Relaxed structures: Au3Ag3Ga

In Au3Ag3Ga, one Ga atom in 4 was replaced by Ge, Cd or Pb. All runs used one cell of 28 atoms, in which the atoms and the lattice relaxed.

Au3Ag3Ga (P63/m), relaxed in r2SCAN (our DFT code):
{"group": "P6_3/m", "cell": {"a": 7.635, "c": 4.762}, "sites": [["Ag", "6h", 0.1005, 0.4789, 0.25], ["Au", "6h", 0.0614, 0.2503, 0.75], ["Ga", "2d", "1/3", "2/3", 0.75]]}

Au3Ag3Ga (P63/m), relaxed in BEEF-vdW (VASP):
{"group": "P6_3/m", "cell": {"a": 7.82, "c": 4.856}, "sites": [["Ag", "6h", 0.0994, 0.4778, 0.25], ["Au", "6h", 0.0575, 0.2481, 0.75], ["Ga", "2d", "1/3", "2/3", 0.75]]}

Au3Ag3Ga (P63/m), relaxed in HSE06 (our DFT code):
{"group": "P6_3/m", "cell": {"a": 7.662, "c": 4.777}, "sites": [["Ag", "6h", 0.0996, 0.6214, 0.75], ["Au", "6h", 0.0604, 0.8118, 0.25], ["Ga", "2c", "1/3", "2/3", 0.25]]}

Ge substituting for Ga in Au3Ag3Ga (P63/m), 1 in 4, relaxed in r2SCAN (our DFT code):
{"group": "P-6", "cell": {"a": 7.646, "c": 9.538}, "sites": [["Ag", "3j", 0.1465, 0.713, 0], ["Ag", "3k", 0.1456, 0.712, 0.5], ["Ag", "6l", 0.0453, 0.2339, 0.2511], ["Au", "3j", 0.4217, 0.1445, 0], ["Au", "3k", 0.4168, 0.1443, 0.5], ["Au", "6l", 0.4764, 0.3932, 0.2504], ["Ga", "1b", 0, 0, 0.5], ["Ga", "2h", "1/3", "2/3", 0.251], ["Ge", "1a", 0, 0, 0]]}

Ge substituting for Ga in Au3Ag3Ga (P63/m), 1 in 4, relaxed in PBEsol (our DFT code):
{"group": "P-6", "cell": {"a": 7.568, "c": 9.431}, "sites": [["Ag", "3j", 0.1455, 0.713, 0], ["Ag", "3k", 0.145, 0.7122, 0.5], ["Ag", "6l", 0.0457, 0.2349, 0.2512], ["Au", "3j", 0.4225, 0.1427, 0], ["Au", "3k", 0.4192, 0.1437, 0.5], ["Au", "6l", 0.4755, 0.39, 0.2502], ["Ga", "1b", 0, 0, 0.5], ["Ga", "2h", "1/3", "2/3", 0.2503], ["Ge", "1a", 0, 0, 0]]}

Ge substituting for Ga in Au3Ag3Ga (P63/m), 1 in 4, relaxed in BEEF-vdW (VASP):
{"group": "P-6", "cell": {"a": 7.826, "c": 9.736}, "sites": [["Ag", "3j", 0.1454, 0.7133, 0], ["Ag", "3k", 0.1442, 0.7119, 0.5], ["Ag", "6l", 0.0451, 0.2351, 0.2506], ["Au", "3j", 0.4234, 0.143, 0], ["Au", "3k", 0.4189, 0.1422, 0.5], ["Au", "6l", 0.4748, 0.3891, 0.2504], ["Ga", "1b", 0, 0, 0.5], ["Ga", "2h", "1/3", "2/3", 0.2511], ["Ge", "1a", 0, 0, 0]]}

Cd substituting for Ga in Au3Ag3Ga (P63/m), 1 in 4, relaxed in r2SCAN (our DFT code):
{"group": "P-6", "cell": {"a": 7.659, "c": 9.537}, "sites": [["Ag", "3j", 0.1464, 0.713, 0], ["Ag", "3k", 0.1456, 0.7105, 0.5], ["Ag", "6l", 0.0446, 0.2351, 0.2531], ["Au", "3j", 0.4244, 0.1447, 0], ["Au", "3k", 0.4185, 0.146, 0.5], ["Au", "6l", 0.4749, 0.3916, 0.2496], ["Cd", "1a", 0, 0, 0], ["Ga", "1b", 0, 0, 0.5], ["Ga", "2h", "1/3", "2/3", 0.2496]]}

Cd substituting for Ga in Au3Ag3Ga (P63/m), 1 in 4, relaxed in PBEsol (our DFT code):
{"group": "P-6", "cell": {"a": 7.577, "c": 9.435}, "sites": [["Ag", "3j", 0.1458, 0.7131, 0], ["Ag", "3k", 0.1446, 0.7107, 0.5], ["Ag", "6l", 0.0454, 0.2363, 0.2529], ["Au", "3j", 0.4255, 0.1436, 0], ["Au", "3k", 0.4201, 0.1444, 0.5], ["Au", "6l", 0.4745, 0.3887, 0.2497], ["Cd", "1a", 0, 0, 0], ["Ga", "1b", 0, 0, 0.5], ["Ga", "2h", "1/3", "2/3", 0.2498]]}

Cd substituting for Ga in Au3Ag3Ga (P63/m), 1 in 4, relaxed in BEEF-vdW (VASP):
{"group": "P-6", "cell": {"a": 7.843, "c": 9.734}, "sites": [["Ag", "3j", 0.1451, 0.7122, 0], ["Ag", "3k", 0.1438, 0.7098, 0.5], ["Ag", "6l", 0.0449, 0.2364, 0.2526], ["Au", "3j", 0.4256, 0.1435, 0], ["Au", "3k", 0.4198, 0.1434, 0.5], ["Au", "6l", 0.4738, 0.3878, 0.2501], ["Cd", "1a", 0, 0, 0], ["Ga", "1b", 0, 0, 0.5], ["Ga", "2h", "1/3", "2/3", 0.2495]]}

Pb substituting for Ga in Au3Ag3Ga (P63/m), 1 in 4, relaxed in r2SCAN (our DFT code):
{"group": "P-6", "cell": {"a": 7.699, "c": 9.603}, "sites": [["Ag", "3j", 0.1475, 0.7094, 0], ["Ag", "3k", 0.1434, 0.7075, 0.5], ["Ag", "6l", 0.0455, 0.239, 0.2588], ["Au", "3j", 0.4321, 0.1425, 0], ["Au", "3k", 0.4211, 0.1467, 0.5], ["Au", "6l", 0.4724, 0.3886, 0.2497], ["Ga", "1b", 0, 0, 0.5], ["Ga", "2h", "1/3", "2/3", 0.2516], ["Pb", "1a", 0, 0, 0]]}

Pb substituting for Ga in Au3Ag3Ga (P63/m), 1 in 4, relaxed in PBEsol (our DFT code):
{"group": "P-6", "cell": {"a": 7.621, "c": 9.48}, "sites": [["Ag", "3j", 0.1472, 0.7101, 0], ["Ag", "3k", 0.1428, 0.708, 0.5], ["Ag", "6l", 0.0466, 0.2403, 0.2581], ["Au", "3j", 0.4322, 0.1414, 0], ["Au", "3k", 0.4225, 0.1453, 0.5], ["Au", "6l", 0.4724, 0.3855, 0.2497], ["Ga", "1b", 0, 0, 0.5], ["Ga", "2h", "1/3", "2/3", 0.2516], ["Pb", "1a", 0, 0, 0]]}

Pb substituting for Ga in Au3Ag3Ga (P63/m), 1 in 4, relaxed in BEEF-vdW (VASP):
{"group": "P-6", "cell": {"a": 7.889, "c": 9.795}, "sites": [["Ag", "3j", 0.1471, 0.7098, 0], ["Ag", "3k", 0.1416, 0.7072, 0.5], ["Ag", "6l", 0.0464, 0.2414, 0.258], ["Au", "3j", 0.4332, 0.1409, 0], ["Au", "3k", 0.423, 0.1439, 0.5], ["Au", "6l", 0.4709, 0.3837, 0.2498], ["Ga", "1b", 0, 0, 0.5], ["Ga", "2h", "1/3", "2/3", 0.252], ["Pb", "1a", 0, 0, 0]]}

Pb substituting for Ga in Au3Ag3Ga (P63/m), 1 in 4, relaxed in HSE06 (our DFT code):
{"group": "P-6", "cell": {"a": 7.72, "c": 9.635}, "sites": [["Ag", "3j", 0.1463, 0.7091, 0], ["Ag", "3k", 0.1425, 0.7078, 0.5], ["Ag", "6l", 0.0464, 0.2399, 0.2579], ["Au", "3j", 0.432, 0.1438, 0], ["Au", "3k", 0.4219, 0.1468, 0.5], ["Au", "6l", 0.4746, 0.3882, 0.25], ["Ga", "1b", 0, 0, 0.5], ["Ga", "2h", "1/3", "2/3", 0.2517], ["Pb", "1a", 0, 0, 0]]}
